Tetragonal HgCr2O4 from first principles

HgCr2O4 was built from ZnCr2O4 (Fd-3m) by replacing Zn by Hg.

PBEsol: plane-wave DFT (our DFT code), gave the structure
G0W0@r2SCAN: many-body GW (VASP), at the PBEsol geometry

Computing times, on virtual CPUs of a shared Intel Xeon server
Method | k-points | One run
PBEsol (our DFT code) | 5×5×5 | 2.5 min on 2 CPUs
r2SCAN+rVV10 (our DFT code) | 5×5×5 | 89 s on 16 CPUs
HISS (our DFT code) | 3×3×3 | 2.8 min on 12 CPUs
HSE06 (our DFT code) | 3×3×3 | 2.8 min on 8 CPUs
G0W0@r2SCAN (VASP) | 2×2×2 | not given
evGW0@r2SCAN (VASP) | 2×2×2 | not given
PBEsol+DMFT (w2dynamics) | 8×8×8 | not given
One run is the wall time to compute the 14-atom cell from scratch, at fixed geometry with those k-points, plus any analysis of its bands, orbitals and charges, which differs between methods. Semilocal runs correct the energies, forces and stresses of HISS (our DFT code) and HSE06 (our DFT code) for a coarse k-mesh, and a single run's time leaves them out. DMFT's k-points and times are for primitive cells, which can have fewer atoms, and one run covers its bands and all the iterations of its loop.

The G0W0@r2SCAN gap is rough, as its basis and k-mesh aren't fully converged. Spin-orbit coupling is left out of the properties listed below, though the crystal holds Hg. Bulk HgCr2O4 was computed with one antiparallel order, which can lower its symmetry. At its relaxed geometry under PBEsol, the parallel order ends within 15 meV per magnetic atom, so the true order is left open.

The crystal is tetragonal (I41/amd). Its primitive cell in extended XYZ format, in Å:
14
Lattice="0 4.3424 4.3424 4.2597 0 4.3424 4.2597 4.3424 0" pbc="T T T"
O 3.039 3.06 3.06
O 7.61 5.231 5.231
O 5.169 5.231 7.796
O 5.169 7.796 5.231
O 5.48 5.625 3.06
O 5.48 3.06 5.625
O 7.61 7.796 7.796
O 3.039 5.625 5.625
Cr 3.195 3.257 1.086
Cr 3.195 1.086 3.257
Cr 1.065 3.257 3.257
Cr 1.065 1.086 1.086
Hg 4.26 4.342 4.342
Hg 6.389 6.514 6.514

Property | PBEsol | G0W0@r2SCAN
Band gap (eV) | 0.26 | 1.76
Formation energy (eV/atom) | −1.500 | n/a
Volume per atom (Å³) | 11.47 | n/a
Bulk modulus (GPa) | 176 | n/a

The self-consistent evGW0@r2SCAN in the program VASP gives a band gap of 1.89 eV. The hybrid HISS in our DFT code disagrees on the band gap, giving 3.95 eV. The hybrid HSE06 in our DFT code disagrees on the band gap, giving 2.82 eV. Dynamical mean-field theory (PBEsol+DMFT in w2dynamics; U = 5.7 eV and J = 0.7 eV on Cr d; a static U of 8 eV on O p) describes the paramagnet at 600 K. Such results depend on U and J, and a gap is typically 0.6 eV off. The paramagnet is an insulator, whose gap is set by a wide band with few states. It has a gap of about 1.9 eV and unscreened d moments of up to 2.9 μB.

A sample of this composition has been made, with a cell that fits Fd-3m (quoted by Rudolf et al., 2007).

At 0 K, PBEsol finds no imaginary vibration at the zone centre. The machine-learned potential MACE-MPA-0+D3(BJ) relaxes the crystal into a higher symmetry, or very nearly so.